Relaxed structures: TaNbC

In TaNbC, every Ta atom was replaced by Ti or V. Each began in the structure of TaNbC, and the atoms and the lattice relaxed within its symmetry.

TiNbC (P3m1), relaxed in AM05 (SIESTA):
{"group": "P3m1", "cell": {"a": 3.06, "c": 4.905}, "sites": [["C", "1a", 0, 0, 0.0067], ["Nb", "1c", "2/3", "1/3", 0.7486], ["Ti", "1b", "1/3", "2/3", 0.2447]]}

VNbC (P3m1), held on the lattice of TaNbC, relaxed in PBEsol (our DFT code):
{"group": "P3m1", "cell": {"a": 3.103, "c": 4.936}, "sites": [["C", "1a", 0, 0, 0.0157], ["Nb", "1c", "2/3", "1/3", 0.7523], ["V", "1b", "1/3", "2/3", 0.232]]}

VNbC (P3m1), held on the lattice of TaNbC, relaxed in r2SCAN (our DFT code):
{"group": "P3m1", "cell": {"a": 3.122, "c": 4.964}, "sites": [["C", "1a", 0, 0, 0.0164], ["Nb", "1c", "2/3", "1/3", 0.7505], ["V", "1b", "1/3", "2/3", 0.2331]]}

VNbC (P3m1), held on the lattice of TaNbC, relaxed in AM05 (SIESTA):
{"group": "P3m1", "cell": {"a": 3.102, "c": 4.935}, "sites": [["C", "1a", 0, 0, 0.0157], ["Nb", "1c", "2/3", "1/3", 0.7519], ["V", "1b", "1/3", "2/3", 0.2324]]}
